Relaxed structures: InAl2Sb3

Films of InAl2Sb3 with (100) faces were cut to different thicknesses. Each has the bulk's composition, and bare surfaces. Indices refer to the conventional cell of the ordered crystal (Imm2). On the cubic axes of the simpler crystal in which Al and In aren't told apart, (100) is of the type {110}. The in-plane lattice was held at the bulk's, and all atoms relaxed.

The (100) surface of InAl2Sb3 (Imm2), 4.4 Å film, relaxed in r2SCAN (VASP):
12
Lattice="13.3491 0 0 0 6.3074 0 0 0 15.2243" pbc="T T F"
Sb 0 4.351 6.23
Sb 4.336 4.548 6.205
Sb 9.013 4.548 6.205
Al 2.224 3.393 7.332
In 6.675 3.418 7.313
Al 11.125 3.393 7.332
Al 4.451 0.24 7.893
Al 8.899 0.24 7.893
In 0 0.265 7.912
Sb 6.675 1.197 8.995
Sb 2.338 1.395 9.019
Sb 11.011 1.395 9.019

The (100) surface of InAl2Sb3 (Imm2), 4.4 Å film, relaxed in PBEsol (VASP):
12
Lattice="13.3132 0 0 0 6.2764 0 0 0 15.2243" pbc="T T F"
Sb 0 4.33 6.229
Sb 4.326 4.512 6.187
Sb 8.987 4.512 6.187
In 6.657 3.41 7.32
Al 2.219 3.385 7.357
Al 11.094 3.385 7.357
Al 4.437 0.247 7.868
Al 8.876 0.247 7.868
In 0 0.273 7.904
Sb 6.657 1.192 8.996
Sb 2.331 1.374 9.038
Sb 10.982 1.374 9.038

The (100) surface of InAl2Sb3 (Imm2), 6.7 Å film, relaxed in r2SCAN (VASP):
18
Lattice="13.3491 0 0 0 6.3074 0 0 0 17.4468" pbc="T T F"
Sb 0 4.641 6.17
Sb 4.326 4.827 6.271
Sb 9.023 4.827 6.271
In 6.675 3.392 6.908
Al 2.2 3.405 6.972
Al 11.15 3.405 6.972
Sb 6.675 1.196 8.72
Sb 2.299 1.393 8.725
Sb 11.05 1.393 8.725
In 0 5.986 8.728
Al 4.421 6 8.722
Al 8.928 6 8.722
Al 2.201 3.405 10.477
In 6.675 3.39 10.534
Al 11.149 3.405 10.477
Sb 4.328 4.828 11.173
Sb 9.021 4.828 11.173
Sb 0 4.637 11.283

The (100) surface of InAl2Sb3 (Imm2), 6.7 Å film, relaxed in PBEsol (VASP):
18
Lattice="13.3132 0 0 0 6.2764 0 0 0 17.4468" pbc="T T F"
Sb 0 4.639 6.165
Sb 4.322 4.812 6.26
Sb 8.991 4.812 6.26
Al 2.193 3.42 7.038
In 6.657 3.391 6.96
Al 11.12 3.42 7.038
Sb 6.657 1.18 8.726
Sb 2.291 1.36 8.723
Sb 11.022 1.36 8.723
In 0 5.906 8.721
Al 4.408 5.908 8.724
Al 8.905 5.908 8.724
Al 2.193 3.42 10.408
Al 11.12 3.42 10.408
In 6.657 3.392 10.49
Sb 4.321 4.812 11.189
Sb 8.992 4.812 11.189
Sb 0 4.641 11.279

The (100) surface of InAl2Sb3 (Imm2), 8.9 Å film, relaxed in r2SCAN (VASP):
24
Lattice="13.3491 0 0 0 6.3074 0 0 0 19.6693" pbc="T T F"
Sb 0 4.631 6.153
Sb 4.318 4.829 6.228
Sb 9.031 4.829 6.228
In 6.675 3.484 7.016
Al 2.202 3.475 7.08
Al 11.147 3.475 7.08
In 0 6.115 8.595
Al 4.419 6.122 8.577
Al 8.931 6.122 8.577
Sb 6.675 1.271 8.74
Sb 2.308 1.476 8.819
Sb 11.041 1.476 8.819
Sb 0 4.425 10.929
Sb 4.367 4.63 10.851
Sb 8.982 4.63 10.851
Al 2.256 2.968 11.093
In 6.675 2.961 11.074
Al 11.093 2.968 11.093
Al 4.473 0.321 12.59
Al 8.876 0.321 12.59
In 0 0.33 12.654
Sb 2.356 1.675 13.442
Sb 10.993 1.675 13.442
Sb 6.675 1.477 13.517

The (100) surface of InAl2Sb3 (Imm2), 8.9 Å film, relaxed in PBEsol (VASP):
24
Lattice="13.3132 0 0 0 6.2764 0 0 0 19.6693" pbc="T T F"
Sb 0 4.624 6.159
Sb 4.311 4.801 6.216
Sb 9.003 4.801 6.216
Al 2.193 3.481 7.128
In 6.657 3.479 7.057
Al 11.12 3.481 7.128
In 0 6.08 8.6
Al 4.406 6.077 8.566
Al 8.907 6.077 8.566
Sb 6.657 1.257 8.755
Sb 2.301 1.457 8.839
Sb 11.012 1.457 8.839
Sb 4.356 4.595 10.83
Sb 8.957 4.595 10.83
Sb 0 4.395 10.915
Al 2.25 2.939 11.104
In 6.657 2.941 11.071
Al 11.063 2.939 11.104
Al 4.463 0.343 12.541
Al 8.85 0.343 12.541
In 0 0.341 12.612
Sb 6.657 1.485 13.512
Sb 2.346 1.663 13.453
Sb 10.967 1.663 13.453
